Ba2SrHfTi2O9 (P3m1)

Ba2SrHfTi2O9 was derived from Ba3HfTi2O9 (P-3m1; itself made from BaTiO3 by substitution) by replacing 33.3% of the Ba by Sr in an ordered pattern.

How was it computed?
Structure relaxed by PBE in the program VASP. Also run on that structure: the hybrid HSEsol (VASP) and r2SCAN (VASP). Relaxed separately: the machine-learned potential SevenNet-l3i5.

Computing times, on virtual CPUs of a shared server
Method | k-points | One run
PBE (VASP) | 6×6×4 | 5.6 min on 1 CPU
r2SCAN (VASP) | 6×6×4 | 7.1 min on 2 CPUs
HSEsol (VASP) | 3×3×2 | 8.4 min on 8 CPUs
SevenNet-l3i5 | n/a | 1.4 s on 1 CPU
One run is the wall time to compute the 15-atom cell from scratch, at fixed geometry with those k-points, plus any analysis of its bands, orbitals and charges, which differs between methods.

Where are the atoms?
Trigonal, P3m1 (No. 156), with a = 5.733 Å, c = 7.037 Å
O 3d (0.5006, 0.0013, 0.006), 3d (0.1707, 0.3414, 0.331), 3d (0.3432, 0.1716, 0.674)
Ti 1c (2/3, 1/3, 0.829), 1b (1/3, 2/3, 0.160)
Sr 1c (2/3, 1/3, 0.314)
Ba 1b (1/3, 2/3, 0.668), 1a (0, 0, 0.000)
Hf 1a (0, 0, 0.496)

Hf has 6 O at 2.05 to 2.12 Å; Ti has 6 O at 1.94 to 2.07 Å.

What does the calculation predict?
Property | Method and value
Band gap (eV) | PBE gives 2.20, HSEsol gives 3.61, r2SCAN gives 2.58
Formation energy (eV/atom) | PBE gives −3.215, SevenNet-l3i5 gives −3.186
Volume per atom (Å³) | PBE gives 13.36, SevenNet-l3i5 gives 13.47

In PBE the gap is indirect; the valence edge is mainly O p; the conduction edge is mainly Ti d.

What is known of its stability?
At 0 K, PBE finds it unstable, with imaginary vibration at the zone centre (down to 59i cm⁻¹).